Relaxed structures: TaW2Mo

Films of TaW2Mo with (001) faces were cut to different thicknesses. Each has the bulk's composition, and bare surfaces. Indices refer to the conventional cell of the ordered crystal (C2/c). The in-plane lattice was held at the bulk's, and all atoms relaxed.

TaW2Mo (C2/c), relaxed in PBEsol (VASP):
{"group": "C2/c", "cell": {"a": 6.355, "b": 8.951, "c": 5.504, "beta": 125.07}, "sites": [["Mo", "4a", 0, 0, 0], ["Ta", "4d", 0.25, 0.25, 0.5], ["W", "4b", 0, 0.5, 0], ["W", "4c", 0.25, 0.25, 0]]}

The (001) surface of TaW2Mo (C2/c), 4.5 Å film, relaxed in PBEsol (VASP):
8
Lattice="5.4888 0.0001 0 -1.8094 5.182 0 0 0 15.2524" pbc="T T F"
Ta 0.914 1.284 6.478
W 3.65 1.319 6.621
Mo 0.038 3.874 6.616
W 2.771 3.908 6.591
W 2.73 0.024 8.632
Mo -0.872 2.591 8.636
W 5.485 0 8.662
Ta 1.862 2.618 8.774

The (001) surface of TaW2Mo (C2/c), 6.8 Å film, relaxed in PBEsol (VASP):
12
Lattice="5.4888 0.0001 0 -1.8094 5.182 0 0 0 17.5049" pbc="T T F"
Ta 0.924 1.289 6.46
W 3.674 1.312 6.614
Mo 0.023 3.895 6.595
W 2.774 3.913 6.577
W 0.009 0.012 8.752
W 2.753 0.012 8.752
Mo -0.896 2.603 8.752
Ta 1.848 2.603 8.752
W 0.922 1.293 10.928
Mo 3.673 1.311 10.91
W 0.022 3.894 10.89
Ta 2.773 3.917 11.045

The (001) surface of TaW2Mo (C2/c), 9.0 Å film, relaxed in PBEsol (VASP):
16
Lattice="5.4888 0.0001 0 -1.8094 5.182 0 0 0 19.7573" pbc="T T F"
Ta 0.924 1.288 6.481
W 3.672 1.314 6.625
Mo 0.025 3.893 6.606
W 2.777 3.92 6.581
W 0.011 0.014 8.749
Mo -0.888 2.597 8.746
W 2.743 0.019 8.752
Ta 1.847 2.604 8.757
W 0.932 1.311 11.008
Mo 3.685 1.307 11.011
W 0.019 3.911 11.006
Ta 2.771 3.906 11.001
W -0.898 2.608 13.133
Mo 2.763 0.018 13.151
W 1.835 2.593 13.176
Ta 0.03 0.029 13.277
